Relaxed structures: LaTaO4

A uniaxial stress strained LaTaO4 along [010]. Positive strain is tensile. The atoms and the rest of the lattice relaxed, so that the only stress is the imposed one.

LaTaO4 (Cmc21), -1% uniaxial strain along [010], relaxed in r2SCAN (our DFT code):
{"group": "Cmc2_1", "cell": {"a": 3.954, "b": 14.566, "c": 5.67}, "sites": [["La", "4a", 0, 0.1697, 0.0116], ["O", "4a", 0, 0.0855, 0.4305], ["O", "4a", 0, 0.3002, 0.7585], ["O", "4a", 0, 0.3367, 0.2305], ["O", "4a", 0, 0.4682, 0.6193], ["Ta", "4a", 0, 0.4145, 0.9636]]}

LaTaO4 (Cmc21), -1% uniaxial strain along [010], relaxed in PBEsol (our DFT code):
{"group": "Cmc2_1", "cell": {"a": 3.942, "b": 14.517, "c": 5.623}, "sites": [["La", "4a", 0, 0.1711, 0.0137], ["O", "4a", 0, 0.0865, 0.4294], ["O", "4a", 0, 0.2995, 0.7567], ["O", "4a", 0, 0.3353, 0.2324], ["O", "4a", 0, 0.4678, 0.6183], ["Ta", "4a", 0, 0.4142, 0.9635]]}

LaTaO4 (Cmc21), -1% uniaxial strain along [010], relaxed in rev-vdW-DF2 (CP2K):
{"group": "Cmc2_1", "cell": {"a": 3.959, "b": 14.449, "c": 5.682}, "sites": [["La", "4a", 0, 0.1664, 0.0098], ["O", "4a", 0, 0.0845, 0.4328], ["O", "4a", 0, 0.3, 0.7594], ["O", "4a", 0, 0.3366, 0.2306], ["O", "4a", 0, 0.4675, 0.6186], ["Ta", "4a", 0, 0.4136, 0.9628]]}

LaTaO4 (Cmc21), +1% uniaxial strain along [010], relaxed in r2SCAN (our DFT code):
{"group": "Cmc2_1", "cell": {"a": 3.95, "b": 14.86, "c": 5.63}, "sites": [["La", "4a", 0, 0.1728, 0.01], ["O", "4a", 0, 0.0874, 0.4309], ["O", "4a", 0, 0.3019, 0.7561], ["O", "4a", 0, 0.3369, 0.2307], ["O", "4a", 0, 0.4704, 0.6225], ["Ta", "4a", 0, 0.4152, 0.9637]]}

LaTaO4 (Cmc21), +1% uniaxial strain along [010], relaxed in PBEsol (our DFT code):
{"group": "Cmc2_1", "cell": {"a": 3.939, "b": 14.81, "c": 5.584}, "sites": [["La", "4a", 0, 0.1743, 0.0119], ["O", "4a", 0, 0.0885, 0.4297], ["O", "4a", 0, 0.3012, 0.7544], ["O", "4a", 0, 0.3354, 0.2325], ["O", "4a", 0, 0.4702, 0.6219], ["Ta", "4a", 0, 0.4148, 0.9636]]}

LaTaO4 (Cmc21), +1% uniaxial strain along [010], relaxed in rev-vdW-DF2 (CP2K):
{"group": "Cmc2_1", "cell": {"a": 3.956, "b": 14.741, "c": 5.639}, "sites": [["La", "4a", 0, 0.1696, 0.4917], ["O", "4a", 0, 0.0862, 0.066], ["O", "4a", 0, 0.3018, 0.7425], ["O", "4a", 0, 0.3368, 0.2693], ["O", "4a", 0, 0.4693, 0.8795], ["Ta", "4a", 0, 0.4146, 0.5371]]}

LaTaO4 (Cmc21), +2% uniaxial strain along [010], relaxed in r2SCAN (our DFT code):
{"group": "Cmc2_1", "cell": {"a": 3.948, "b": 15.007, "c": 5.613}, "sites": [["La", "4a", 0, 0.1743, 0.0092], ["O", "4a", 0, 0.0882, 0.4309], ["O", "4a", 0, 0.3027, 0.7551], ["O", "4a", 0, 0.337, 0.2306], ["O", "4a", 0, 0.4716, 0.6244], ["Ta", "4a", 0, 0.4156, 0.9638]]}

LaTaO4 (Cmc21), +2% uniaxial strain along [010], relaxed in PBEsol (our DFT code):
{"group": "Cmc2_1", "cell": {"a": 3.937, "b": 14.957, "c": 5.568}, "sites": [["La", "4a", 0, 0.1759, 0.0111], ["O", "4a", 0, 0.0894, 0.4296], ["O", "4a", 0, 0.302, 0.7533], ["O", "4a", 0, 0.3354, 0.2324], ["O", "4a", 0, 0.4715, 0.6241], ["Ta", "4a", 0, 0.4151, 0.9636]]}

LaTaO4 (Cmc21), +2% uniaxial strain along [010], relaxed in rev-vdW-DF2 (CP2K):
{"group": "Cmc2_1", "cell": {"a": 3.954, "b": 14.887, "c": 5.621}, "sites": [["La", "4a", 0, 0.1712, 0.0078], ["O", "4a", 0, 0.0867, 0.4341], ["O", "4a", 0, 0.3025, 0.7567], ["O", "4a", 0, 0.3369, 0.2304], ["O", "4a", 0, 0.4703, 0.6221], ["Ta", "4a", 0, 0.415, 0.963]]}

LaTaO4 (Cmc21), +2% uniaxial strain along [010], other dimensions held, relaxed in r2SCAN (our DFT code):
{"group": "Cmc2_1", "cell": {"a": 3.952, "b": 15.007, "c": 5.649}, "sites": [["La", "4a", 0, 0.1746, 0.0105], ["O", "4a", 0, 0.0881, 0.4293], ["O", "4a", 0, 0.3027, 0.7554], ["O", "4a", 0, 0.3372, 0.2295], ["O", "4a", 0, 0.4719, 0.6253], ["Ta", "4a", 0, 0.4157, 0.9639]]}

LaTaO4 (Cmc21), +2% uniaxial strain along [010], other dimensions held, relaxed in PBEsol (our DFT code):
{"group": "Cmc2_1", "cell": {"a": 3.941, "b": 14.957, "c": 5.602}, "sites": [["La", "4a", 0, 0.1763, 0.4878], ["O", "4a", 0, 0.0894, 0.0719], ["O", "4a", 0, 0.302, 0.7465], ["O", "4a", 0, 0.3356, 0.2688], ["O", "4a", 0, 0.4719, 0.8747], ["Ta", "4a", 0, 0.4152, 0.5364]]}

LaTaO4 (Cmc21), +2% uniaxial strain along [010], other dimensions held, relaxed in rev-vdW-DF2 (CP2K):
{"group": "Cmc2_1", "cell": {"a": 3.957, "b": 14.887, "c": 5.659}, "sites": [["La", "4a", 0, 0.1715, 0.0091], ["O", "4a", 0, 0.0867, 0.4323], ["O", "4a", 0, 0.3025, 0.7572], ["O", "4a", 0, 0.3372, 0.2294], ["O", "4a", 0, 0.4706, 0.623], ["Ta", "4a", 0, 0.4151, 0.9631]]}
